Crystal record: Pd5CuGa6 (Cmmm)

The starting structure is a calculated one from the Alexandria database (agm003676661).

Method
Our DFT code relaxed the cell in r2SCAN, with our DFT code's soft PAW datasets, plane waves to 500 eV, Gaussian smearing of 0.1 eV. That geometry also served for the hybrid HSE06 (our DFT code). A copy was also relaxed with PBEsol (our DFT code).

Computing times, on virtual CPUs of a shared AMD EPYC server
Method | k-points | One run
r2SCAN (our DFT code) | 8×8×5 | 1.7 min on 1 CPU
r2SCAN (VASP) | 8×8×5 | not given
PBEsol (our DFT code) | 8×8×5 | 80 s on 1 CPU
r2SCAN+D3(BJ) (our DFT code) | 8×8×5 | 52 s on 1 CPU
HSE06 (our DFT code) | 8×8×5 | 57 s on 12 CPUs
HISS (our DFT code) | 8×8×5 | 54 s on 12 CPUs
One run is the wall time to compute the 12-atom cell from scratch, at fixed geometry with those k-points, plus any analysis of its bands, orbitals and charges, which differs between methods.

HSE06 tends to make a metal's bands too wide and its moments too large, so a GGA is often nearer to measurement. The density of states is a broadened average over interpolated bands, and can be 20% or more from the value at the Fermi level itself.

Structure
The crystal is orthorhombic (Cmmm). Its primitive cell in extended XYZ format, in Å:
12
Lattice="2.1664 -6.5331 0.013 2.1664 6.5331 0.013 -0.0365 0 6.0977" pbc="T T T"
Cu -0.018 0 3.049
Ga 2.139 0 4.553
Ga 2.157 0 1.571
Ga 2.139 -4.374 4.58
Ga 2.157 4.374 1.544
Ga 2.157 -4.374 1.544
Ga 2.139 4.374 4.58
Pd 0 0 0
Pd 2.166 -2.178 0.013
Pd 2.166 2.178 0.013
Pd 2.148 -2.183 3.062
Pd 2.148 2.183 3.062

Properties
Formation energy (eV/atom): r2SCAN gives −0.474, PBEsol gives −0.514
Volume per atom (Å³): r2SCAN gives 14.38, PBEsol gives 14.20
Bulk modulus (GPa): PBEsol gives 153
Density of states within 0.4 eV of E_F (states/eV per atom): r2SCAN gives 0.29, HSE06 gives 0.24, PBEsol gives 0.30
Highest phonon at Γ (cm⁻¹): PBEsol gives 198

It has no band gap in r2SCAN. It has none in HSE06 or HISS either.

Stability
At 0 K, PBEsol finds no imaginary vibration at the zone centre, though the machine-learned potential PET-OMat-S finds it unstable, with imaginary vibration at the zone centre (down to 27i cm⁻¹).